Relaxed structures: CdSnO3

In CdSnO3, every Sn atom was replaced by Si, Hf or Pb. Each began in the structure of CdSnO3, and the atoms and the lattice relaxed within its symmetry.

CdSnO3 (R-3), relaxed in HSE06 (VASP):
{"group": "R-3", "cell": {"a": 5.474, "c": 15.114}, "sites": [["Cd", "6c", 0, 0, 0.1342], ["O", "18f", 0.0195, 0.3845, 0.9242], ["Sn", "6c", 0, 0, 0.3454]]}

CdSiO3 (R-3), relaxed in HSE06 (VASP):
{"group": "R-3", "cell": {"a": 4.878, "c": 15.101}, "sites": [["Cd", "6c", 0, 0, 0.1334], ["O", "18f", 0.0062, 0.3974, 0.934], ["Si", "6c", 0, 0, 0.3376]]}

CdPbO3 (R-3), relaxed in HSE06 (VASP):
{"group": "R-3", "cell": {"a": 5.659, "c": 15.148}, "sites": [["Cd", "6c", 0, 0, 0.1361], ["O", "18f", 0.0194, 0.7138, 0.2543], ["Pb", "6c", 0, 0, 0.3514]]}

CdPbO3 (R-3), relaxed in PBEsol (VASP):
{"group": "R-3", "cell": {"a": 5.69, "c": 15.01}, "sites": [["Cd", "6c", 0, 0, 0.1355], ["O", "18f", 0.0164, 0.7141, 0.2525], ["Pb", "6c", 0, 0, 0.3528]]}

CdPbO3 (R-3), relaxed in r2SCAN (VASP):
{"group": "R-3", "cell": {"a": 5.695, "c": 15.078}, "sites": [["Cd", "6c", 0, 0, 0.1361], ["O", "18f", 0.0175, 0.714, 0.2531], ["Pb", "6c", 0, 0, 0.3527]]}

CdPbO3 (R-3), held on the lattice of CdSnO3, relaxed in HSE06 (VASP):
{"group": "R-3", "cell": {"a": 5.474, "c": 15.115}, "sites": [["Cd", "6c", 0, 0, 0.1382], ["O", "18f", 0.0177, 0.3037, 0.2535], ["Pb", "6c", 0, 0, 0.3519]]}

CdPbO3 (R-3), held on the lattice of CdSnO3, relaxed in PBEsol (VASP):
{"group": "R-3", "cell": {"a": 5.493, "c": 14.993}, "sites": [["Cd", "6c", 0, 0, 0.137], ["O", "18f", 0.0156, 0.3004, 0.2518], ["Pb", "6c", 0, 0, 0.3533]]}

CdPbO3 (R-3), held on the lattice of CdSnO3, relaxed in r2SCAN (VASP):
{"group": "R-3", "cell": {"a": 5.49, "c": 15.067}, "sites": [["Cd", "6c", 0, 0, 0.138], ["O", "18f", 0.0162, 0.3017, 0.2524], ["Pb", "6c", 0, 0, 0.353]]}
